Relaxed structures: Ba2MnMoO6

In Ba2MnMoO6 at 10 GPa, every Mo atom was replaced by V, Cr or W. Each began in the structure of Ba2MnMoO6, and the atoms and the lattice relaxed at 10 GPa within its symmetry.

Ba2MnMoO6 (Fm-3m), at 10 GPa, spin-polarized, relaxed in r2SCAN (VASP):
{"group": "Fm-3m", "cell": {"a": 7.994}, "sites": [["Ba", "8c", 0.25, 0.25, 0.25], ["Mn", "4a", 0, 0, 0], ["Mo", "4b", 0, 0, 0.5], ["O", "24e", 0, 0, 0.2602]]}

Ba2MnVO6 (Fm-3m), at 10 GPa, spin-polarized, relaxed in r2SCAN (VASP) (doubtful):
{"group": "Fm-3m", "cell": {"a": 7.702}, "sites": [["Ba", "8c", 0.25, 0.25, 0.25], ["Mn", "4a", 0, 0, 0], ["O", "24e", 0, 0, 0.25], ["V", "4b", 0, 0, 0.5]]}

Ba2MnVO6 (Fm-3m), at 10 GPa, spin-polarized, relaxed in PBEsol (VASP):
{"group": "Fm-3m", "cell": {"a": 7.635}, "sites": [["Ba", "8c", 0.25, 0.25, 0.25], ["Mn", "4a", 0, 0, 0], ["O", "24e", 0, 0, 0.2505], ["V", "4b", 0, 0, 0.5]]}

Ba2MnCrO6 (Fm-3m), at 10 GPa, spin-polarized, relaxed in r2SCAN (VASP):
{"group": "Fm-3m", "cell": {"a": 7.705}, "sites": [["Ba", "8c", 0.25, 0.25, 0.25], ["Cr", "4b", 0, 0, 0.5], ["Mn", "4a", 0, 0, 0], ["O", "24e", 0, 0, 0.2477]]}

Ba2MnCrO6 (Fm-3m), at 10 GPa, spin-polarized, relaxed in PBEsol (VASP):
{"group": "Fm-3m", "cell": {"a": 7.633}, "sites": [["Ba", "8c", 0.25, 0.25, 0.25], ["Cr", "4b", 0, 0, 0.5], ["Mn", "4a", 0, 0, 0], ["O", "24e", 0, 0, 0.2508]]}

Ba2MnWO6 (Fm-3m), at 10 GPa, spin-polarized, relaxed in r2SCAN (VASP):
{"group": "Fm-3m", "cell": {"a": 8.044}, "sites": [["Ba", "8c", 0.25, 0.25, 0.25], ["Mn", "4a", 0, 0, 0], ["O", "24e", 0, 0, 0.2618], ["W", "4b", 0, 0, 0.5]]}

Ba2MnWO6 (Fm-3m), at 10 GPa, spin-polarized, relaxed in PBEsol (VASP) (doubtful):
{"group": "Fm-3m", "cell": {"a": 7.892}, "sites": [["Ba", "8c", 0.25, 0.25, 0.25], ["Mn", "4a", 0, 0, 0], ["O", "24e", 0, 0, 0.2552], ["W", "4b", 0, 0, 0.5]]}
